Computed properties of Sc2WBiO8 (Cmmm)

The starting structure is a calculated one from the Alexandria database (agm004902729).

How was it computed?
r2SCAN: meta-GGA DFT (our DFT code), gave the structure
PBEsol: plane-wave DFT (our DFT code), relaxed for itself
MACE-MPA-0: machine-learned potential, relaxed for itself

Computing times, on virtual CPUs of a shared AMD EPYC server
Method | k-points | One run
r2SCAN (our DFT code) | 6×6×5 | 45 s on 1 CPU
r2SCAN (VASP) | 6×6×5 | not given
PBEsol (our DFT code) | 6×6×5 | 28 s on 1 CPU
TASK (VASP) | 6×6×5 | not given
r2SCAN+rVV10 (our DFT code) | 6×6×5 | 43 s on 2 CPUs
HSE06 (our DFT code) | 6×6×5 | 46 s on 4 CPUs
MACE-MPA-0 | n/a | under 1 s on 1 CPU
One run is the wall time to compute the 12-atom cell from scratch, at fixed geometry with those k-points, plus any analysis of its bands, orbitals and charges, which differs between methods.

The density of states is a broadened average over interpolated bands, and can be 20% or more from the value at the Fermi level itself.

Where are the atoms?
The crystal is orthorhombic, Cmmm (No. 65), with a = 6.712 Å, b = 6.867 Å, c = 6.519 Å. Its sites are O 4g (0.317, 0, 0), 4h (0.287, 0, 1/2), 8n (0, 0.191, 0.283); Sc 4l (0, 1/2, 0.257); W 2d (0, 0, 1/2); Bi 2a (0, 0, 0).

What is known of its stability?
At 0 K, PBEsol finds no imaginary vibration at the zone centre.

What does the calculation predict?
Property | Method and value
Formation energy (eV/atom) | r2SCAN gives −2.628, PBEsol gives −2.490
Volume per atom (Å³) | r2SCAN gives 12.52, PBEsol gives 12.44, MACE-MPA-0 gives 13.11
Bulk modulus (GPa) | PBEsol gives 172, MACE-MPA-0 gives 150
Density of states within 0.4 eV of E_F (states/eV per atom) | r2SCAN gives 0.11, PBEsol gives 0.11
Shear modulus (GPa) | PBEsol gives 77, MACE-MPA-0 gives 71
Debye temperature from elasticity (K) | PBEsol gives 484, MACE-MPA-0 gives 467
Highest phonon at Γ (cm⁻¹) | PBEsol gives 812, MACE-MPA-0 gives 759

It has no band gap in r2SCAN, and the states at the Fermi level are mainly O p and Bi s. It has none in HSE06 either.